Relaxed structures: La2O3

In La2O3, one La atom in 18 was replaced by Cd or Eu. All runs used one cell of 45 atoms, in which the atoms and the lattice relaxed.

Cd substituting for La in La2O3 (P-3m1), 1 in 18, spin-polarized, relaxed in PBEsol:
{"group": "R3m", "cell": {"a": 11.714, "c": 18.109}, "sites": [["Cd", "3a", 0, 0, 0.6771], ["La", "3a", 0, 0, 0.028], ["La", "3a", 0, 0, 0.3662], ["La", "9b", 0.1061, 0.553, 0.1937], ["La", "9b", 0.1102, 0.2204, 0.857], ["La", "9b", 0.1107, 0.2214, 0.1942], ["La", "18c", 0, 0.3345, 0.6963], ["O", "3a", 0, 0, 0.2307], ["O", "3a", 0, 0, 0.5408], ["O", "3a", 0, 0, 0.8936], ["O", "9b", 0.1065, 0.2129, 0.6631], ["O", "9b", 0.11, 0.22, 0.991], ["O", "9b", 0.1101, 0.2203, 0.3285], ["O", "9b", 0.2128, 0.4255, 0.4531], ["O", "9b", 0.2157, 0.4315, 0.1085], ["O", "9b", 0.2219, 0.4437, 0.7775], ["O", "18c", 0.0011, 0.3343, 0.8977]]}

Cd substituting for La in La2O3 (P-3m1), 1 in 18, spin-polarized, relaxed in r2SCAN:
{"group": "R3m", "cell": {"a": 11.798, "c": 18.376}, "sites": [["Cd", "3a", 0, 0, 0.0107], ["La", "3a", 0, 0, 0.3611], ["La", "3a", 0, 0, 0.6983], ["La", "9b", 0.1071, 0.5535, 0.527], ["La", "9b", 0.1106, 0.2212, 0.1909], ["La", "9b", 0.1109, 0.2219, 0.5274], ["La", "18c", 0.0009, 0.3334, 0.3626], ["O", "3a", 0, 0, 0.2262], ["O", "3a", 0, 0, 0.5631], ["O", "3a", 0, 0, 0.8781], ["O", "9b", 0.1062, 0.2124, 0.9968], ["O", "9b", 0.11, 0.2199, 0.3246], ["O", "9b", 0.1102, 0.2203, 0.6612], ["O", "9b", 0.212, 0.4241, 0.7857], ["O", "9b", 0.2168, 0.4335, 0.4425], ["O", "9b", 0.2215, 0.443, 0.1109], ["O", "18c", 0.0006, 0.3339, 0.231]]}

Cd substituting for La in La2O3 (P-3m1), 1 in 18, spin-polarized, relaxed in HSE06:
{"group": "R3m", "cell": {"a": 11.746, "c": 18.465}, "sites": [["Cd", "3a", 0, 0, 0.009], ["La", "3a", 0, 0, 0.3605], ["La", "3a", 0, 0, 0.697], ["La", "9b", 0.1073, 0.5537, 0.5274], ["La", "9b", 0.1108, 0.5554, 0.8588], ["La", "9b", 0.1111, 0.2222, 0.5277], ["La", "18c", 0.001, 0.3335, 0.3623], ["O", "3a", 0, 0, 0.2255], ["O", "3a", 0, 0, 0.5632], ["O", "3a", 0, 0, 0.8788], ["O", "9b", 0.1063, 0.2127, 0.9966], ["O", "9b", 0.1098, 0.2195, 0.3242], ["O", "9b", 0.1102, 0.2203, 0.6606], ["O", "9b", 0.2105, 0.421, 0.7858], ["O", "9b", 0.2162, 0.4324, 0.4421], ["O", "9b", 0.2213, 0.4426, 0.1112], ["O", "18c", 0.0004, 0.3337, 0.2315]]}

Eu substituting for La in La2O3 (P-3m1), 1 in 18, spin-polarized, relaxed in PBEsol:
{"group": "R3m", "cell": {"a": 11.696, "c": 18.07}, "sites": [["Eu", "3a", 0, 0, 0.0294], ["La", "3a", 0, 0, 0.3634], ["La", "3a", 0, 0, 0.6953], ["La", "9b", 0.1097, 0.2194, 0.8599], ["La", "9b", 0.1099, 0.555, 0.1925], ["La", "9b", 0.1103, 0.2207, 0.1925], ["La", "18c", 0.0006, 0.3317, 0.0292], ["O", "3a", 0, 0, 0.2313], ["O", "3a", 0, 0, 0.5611], ["O", "3a", 0, 0, 0.8974], ["O", "9b", 0.1085, 0.217, 0.9934], ["O", "9b", 0.1103, 0.5551, 0.9941], ["O", "9b", 0.1105, 0.5553, 0.3262], ["O", "9b", 0.2149, 0.1074, 0.1098], ["O", "9b", 0.2198, 0.1099, 0.7789], ["O", "9b", 0.221, 0.442, 0.1106], ["O", "18c", 0.0001, 0.3343, 0.5622]]}

Eu substituting for La in La2O3 (P-3m1), 1 in 18, spin-polarized, relaxed in r2SCAN:
{"group": "R3m", "cell": {"a": 11.781, "c": 18.33}, "sites": [["Eu", "3a", 0, 0, 0.0289], ["La", "3a", 0, 0, 0.3632], ["La", "3a", 0, 0, 0.6952], ["La", "9b", 0.1097, 0.2193, 0.8602], ["La", "9b", 0.1099, 0.555, 0.1928], ["La", "9b", 0.1102, 0.2205, 0.1927], ["La", "18c", 0.0007, 0.3317, 0.0289], ["O", "3a", 0, 0, 0.2316], ["O", "3a", 0, 0, 0.5611], ["O", "3a", 0, 0, 0.8976], ["O", "9b", 0.1083, 0.2167, 0.9934], ["O", "9b", 0.1101, 0.5551, 0.9942], ["O", "9b", 0.1104, 0.5552, 0.3263], ["O", "9b", 0.2139, 0.107, 0.1097], ["O", "9b", 0.2196, 0.1098, 0.7789], ["O", "9b", 0.221, 0.442, 0.1106], ["O", "18c", 0.0001, 0.3344, 0.5622]]}

Eu substituting for La in La2O3 (P-3m1), 1 in 18, spin-polarized, relaxed in HSE06:
{"group": "R3m", "cell": {"a": 11.73, "c": 18.374}, "sites": [["Eu", "3a", 0, 0, 0.694], ["La", "3a", 0, 0, 0.0294], ["La", "3a", 0, 0, 0.3615], ["La", "9b", 0.1098, 0.2196, 0.5271], ["La", "9b", 0.1098, 0.5549, 0.86], ["La", "9b", 0.1101, 0.2202, 0.8595], ["La", "18c", 0.0008, 0.3318, 0.6951], ["O", "3a", 0, 0, 0.228], ["O", "3a", 0, 0, 0.5647], ["O", "3a", 0, 0, 0.8986], ["O", "9b", 0.1082, 0.2163, 0.6597], ["O", "9b", 0.1101, 0.5551, 0.6606], ["O", "9b", 0.1104, 0.5552, 0.9928], ["O", "9b", 0.2139, 0.107, 0.7768], ["O", "9b", 0.2193, 0.1097, 0.4457], ["O", "9b", 0.2208, 0.4417, 0.7771], ["O", "18c", 0.0002, 0.3344, 0.2292]]}
